Relaxed structures: Hf3IrAu2Al3

One point defect at a time was put into Hf3IrAu2Al3: Ir-on-Al antisite; Au vacancy; Hf-on-Au antisite. The perfect cell has 27 atoms. Its lattice was held, and the atoms relaxed.

Hf3IrAu2Al3 (P31m), relaxed in r2SCAN:
{"group": "P31m", "cell": {"a": 6.708, "c": 4.099}, "sites": [["Al", "3c", 0, 0.7595, 0.5002], ["Au", "2b", "1/3", "2/3", 0.4997], ["Hf", "3c", 0, 0.4093, 0.9999], ["Ir", "1a", 0, 0, 0.0004]]}

Hf3IrAu2Al3 (P31m), relaxed in PBEsol:
{"group": "P31m", "cell": {"a": 6.682, "c": 4.078}, "sites": [["Al", "3c", 0, 0.2415, 0.4998], ["Au", "2b", "1/3", "2/3", 0.5003], ["Hf", "3c", 0, 0.5908, 0.0001], ["Ir", "1a", 0, 0, 0.9996]]}

A neutral Ir-on-Al antisite in Hf3IrAu2Al3 (P31m), 27-atom cell, relaxed in r2SCAN:
27
Lattice="6.708 0 4.0993 -3.354 5.8093 4.0993 -3.354 -5.8093 4.0993" pbc="T T T"
Ir -0.812 1.407 2.018
Al -0.807 -1.333 2.06
Al 1.558 0.032 2.06
Hf -2.627 0.08 3.954
Hf 1.244 2.315 3.954
Hf -1.936 3.354 3.993
Ir -3.253 5.634 4.022
Hf 1.413 -2.447 4.136
Hf -2.089 -3.508 4.243
Ir 0.087 -0.151 4.169
Hf 4.082 0.056 4.243
Au -3.333 -1.74 6.104
Al -0.804 1.392 6.131
Au -3.35 1.954 6.135
Au 3.173 2.016 6.104
Au -0.017 3.878 6.135
Au 0.036 -3.901 6.21
Au 3.36 -1.982 6.21
Al -0.785 -1.41 6.18
Al 1.614 -0.025 6.18
Hf -2.762 0.041 8.218
Ir -0.022 0.038 8.188
Hf 1.345 2.413 8.218
Hf 1.384 -2.397 8.267
Al -0.858 -1.352 10.203
Al 1.6 0.067 10.203
Al -0.796 1.379 10.29

A neutral Ir-on-Al antisite in Hf3IrAu2Al3 (P31m), 27-atom cell, relaxed in PBEsol:
27
Lattice="6.6818 0 4.078 -3.3409 5.7866 4.078 -3.3409 -5.7866 4.078" pbc="T T T"
Ir -0.81 1.403 2.009
Al -0.806 -1.345 2.051
Al 1.568 0.026 2.051
Hf -2.62 0.083 3.935
Hf 1.238 2.31 3.935
Hf -1.931 3.344 3.971
Ir -3.244 5.619 4.007
Hf 1.406 -2.435 4.115
Ir 0.082 -0.142 4.141
Hf -2.077 -3.488 4.22
Hf 4.059 0.055 4.22
Au -3.321 -1.741 6.071
Al -0.784 -1.413 6.148
Al 1.616 -0.028 6.148
Al -0.801 1.388 6.096
Au -3.333 1.947 6.102
Au 3.168 2.005 6.071
Au -0.019 3.86 6.102
Au 0.037 -3.888 6.179
Au 3.349 -1.976 6.179
Ir -0.023 0.04 8.147
Hf 1.377 -2.385 8.226
Hf -2.753 0.045 8.172
Hf 1.338 2.407 8.172
Al -0.859 -1.352 10.149
Al 1.601 0.068 10.149
Al -0.795 1.377 10.24

A neutral Au vacancy in Hf3IrAu2Al3 (P31m), 27-atom cell, relaxed in r2SCAN:
{"group": "R3", "cell": {"a": 11.619, "c": 12.298}, "sites": [["Al", "9b", 0.1602, 0.4126, 0.5012], ["Al", "9b", 0.1612, 0.4176, 0.166], ["Al", "9b", 0.1616, 0.4127, 0.8326], ["Au", "3a", 0, 0, 0.1711], ["Au", "3a", 0, 0, 0.8297], ["Au", "9b", 0.0046, 0.6679, 0.1668], ["Hf", "9b", 0.0603, 0.8611, 0.668], ["Hf", "9b", 0.062, 0.8621, 0.3321], ["Hf", "9b", 0.0622, 0.8655, 0.9998], ["Ir", "9b", 0, 0.3348, 0.9999]]}

A neutral Au vacancy in Hf3IrAu2Al3 (P31m), 27-atom cell, relaxed in PBEsol:
{"group": "R3", "cell": {"a": 11.573, "c": 12.234}, "sites": [["Al", "9b", 0.1609, 0.4131, 0.5012], ["Al", "9b", 0.1618, 0.4129, 0.8327], ["Al", "9b", 0.1632, 0.4203, 0.166], ["Au", "3a", 0, 0, 0.1708], ["Au", "3a", 0, 0, 0.83], ["Au", "9b", 0.0042, 0.6678, 0.1667], ["Hf", "9b", 0.06, 0.8614, 0.6674], ["Hf", "9b", 0.0619, 0.8624, 0.3323], ["Hf", "9b", 0.0622, 0.8655, 0.0001], ["Ir", "9b", 0.0013, 0.3334, 0.3333]]}

A neutral Hf-on-Au antisite in Hf3IrAu2Al3 (P31m), 27-atom cell, relaxed in r2SCAN:
{"group": "R3", "cell": {"a": 11.619, "c": 12.298}, "sites": [["Al", "9b", 0.1509, 0.4047, 0.1655], ["Al", "9b", 0.1597, 0.4132, 0.4966], ["Al", "9b", 0.1656, 0.4152, 0.834], ["Au", "3a", 0, 0, 0.1628], ["Au", "3a", 0, 0, 0.8219], ["Au", "9b", 0.0081, 0.6702, 0.1672], ["Hf", "3a", 0, 0, 0.5157], ["Hf", "9b", 0.0595, 0.8659, 0.9954], ["Hf", "9b", 0.0618, 0.8711, 0.3379], ["Hf", "9b", 0.0647, 0.855, 0.6713], ["Ir", "9b", 0.0002, 0.3259, 0.9987]]}

A neutral Hf-on-Au antisite in Hf3IrAu2Al3 (P31m), 27-atom cell, relaxed in PBEsol:
{"group": "R3", "cell": {"a": 11.573, "c": 12.234}, "sites": [["Al", "9b", 0.1517, 0.4044, 0.1662], ["Al", "9b", 0.1605, 0.414, 0.4963], ["Al", "9b", 0.1661, 0.4154, 0.8343], ["Au", "3a", 0, 0, 0.1639], ["Au", "3a", 0, 0, 0.822], ["Au", "9b", 0.007, 0.6698, 0.167], ["Hf", "3a", 0, 0, 0.5147], ["Hf", "9b", 0.059, 0.866, 0.9955], ["Hf", "9b", 0.0616, 0.8707, 0.3386], ["Hf", "9b", 0.0647, 0.8559, 0.67], ["Ir", "9b", 0.0005, 0.3262, 0.9988]]}
